Monoclinic ZnSb2SeSCl2 from first principles

This crystal was built from HgSb2Se2Cl2 (C2/m) by replacing 50% of the Se by S in an ordered pattern, then replacing Hg by Zn.

Structure relaxed by PBEsol in the program VASP. Also run on that structure: the hybrid HSE06 (VASP). Relaxed separately: r2SCAN (VASP).

Computing times, on virtual CPUs of a shared AMD EPYC server
Method | k-points | One run
PBEsol (VASP) | 6×4×6 | 84 s on 1 CPU
r2SCAN (VASP) | 6×4×6 | 4.7 min on 2 CPUs
r2SCANh (VASP) | 4×2×4 | 6.2 min on 4 CPUs
HSE06 (VASP) | 4×3×4 | 9.7 min on 6 CPUs
One run is the wall time to compute the 7-atom cell from scratch, at fixed geometry with those k-points, plus any analysis of its bands, orbitals and charges, which differs between methods. Semilocal runs correct the energies, forces and stresses of HSE06 (VASP) for a coarse k-mesh, and a single run's time leaves them out.

An atom moved by 1.4 Å as the cell relaxed, so its bonds may not be those that it was built with. The cell's proportions changed by 42% as it relaxed. Spin-orbit coupling is left out of the properties listed below, though the crystal holds Sb. The formation energy's elemental references include the S8 molecule. Optical values are for the mean permittivity over polarisations, from direct transitions, broadened by 0.1 eV or more, and lack excitons, local fields and phonons. They have a k-mesh of their own (10×6×10), which can leave them a few per cent off. For HSE06 they come from the transitions of PBEsol, all moved by the difference between the direct gaps, which can jump by a few tenths of an eV where that gap changes its k-point or its bands. The onset of absorption is not the band gap. In tests on known crystals, it was typically 23% too low in PBEsol and 8% too low in r2SCAN, but 9% too high with the hybrid HSE06. In tests on transparent crystals, the index at 589 nm was typically 11% too high in PBEsol and 6% too high in r2SCAN, and 3 or 4% off with the hybrid HSE06. The HSE06 k-mesh is coarse, which can put its gap about 0.1 eV off.

The crystal is monoclinic (Cm). Its primitive cell in fractional coordinates:
a, b, c = 3.806, 6.686, 7.227 Å; α, β, γ = 89.4°, 105.26°, 90°
Cl 0.4686 0.2156 0.9373
Cl 0.5587 0.7116 0.1175
S 0.2731 0.7187 0.5463
Se 0.7355 0.1972 0.4711
Sb 0.1597 0.4246 0.3194
Sb 0.9002 0.6701 0.8004
Zn 0.904 0.0623 0.808

At 0 K, PBEsol finds no imaginary vibration at the zone centre.

Band gap (eV): PBEsol gives 1.01, HSE06 gives 1.80, r2SCAN gives 1.33
Formation energy (eV/atom): PBEsol gives −0.506, r2SCAN gives −0.596
Volume per atom (Å³): PBEsol gives 25.34, r2SCAN gives 26.60
Onset of strong absorption (10 per μm), in eV: PBEsol gives 2.01, HSE06 gives 2.75, r2SCAN gives 2.35
Reflectance at 589 nm (%): PBEsol gives 37.1, HSE06 gives 29.6, r2SCAN gives 28.8

In PBEsol the gap is indirect; the conduction edge is mainly Sb p. The machine-learned potential PET-MAD-S 1.6 has no result, as it relaxes the parent to another structure.